Relaxed structures: LaCuOS

One point defect at a time was put into LaCuOS: La vacancy; H interstitial. The perfect cell has 32 atoms. Its lattice was held, and the atoms relaxed.

A neutral La vacancy in LaCuOS (P4/nmm), 32-atom cell, relaxed in PBEsol (Quantum ESPRESSO):
{"group": "I4mm", "cell": {"a": 7.877, "c": 16.76}, "sites": [["Cu", "8d", 0, 0.2463, 0.5019], ["Cu", "8d", 0, 0.2475, 0.9994], ["La", "2a", 0, 0, 0.1722], ["La", "4b", 0, 0.5, 0.1776], ["La", "8c", 0.2472, 0.2472, 0.8199], ["O", "8d", 0, 0.2444, 0.2459], ["O", "8d", 0, 0.27, 0.7578], ["S", "2a", 0, 0, 0.4241], ["S", "2a", 0, 0, 0.9218], ["S", "4b", 0, 0.5, 0.4267], ["S", "8c", 0.2485, 0.2485, 0.0748]]}

A neutral H interstitial in LaCuOS (P4/nmm), 32-atom cell, relaxed in PBEsol (Quantum ESPRESSO):
33
Lattice="0 7.8774 0 -7.8774 0 0 3.9387 3.9387 8.3799" pbc="T T T"
O 0 7.805 0.13
H 0 6.962 0.684
La -5.917 3.992 1.228
La -1.961 3.992 1.228
La -5.777 7.954 1.36
La -2.101 7.954 1.36
S 0 2.016 2.82
S -3.939 5.94 2.817
S 0 5.97 2.804
S -3.939 2.011 2.867
Cu -3.939 3.997 4.145
Cu -1.937 2.013 4.168
Cu 1.937 2.013 4.168
Cu 0 3.976 4.166
Cu -5.919 5.91 4.162
Cu -1.959 5.91 4.162
Cu -3.939 7.87 4.185
Cu 0 7.929 4.182
S -1.981 3.97 5.509
S 1.981 3.97 5.509
S -1.969 7.888 5.492
S 1.969 7.888 5.492
La -3.939 9.767 6.918
La -3.939 5.932 7.07
La 0 5.942 7.067
La 0 9.886 7.09
O -3.939 7.901 8.295
O 0 7.907 8.346
O -2.002 9.906 8.348
O 2.002 9.906 8.348
O 0 3.984 8.371
O -1.992 5.908 8.363
O 1.992 5.908 8.363
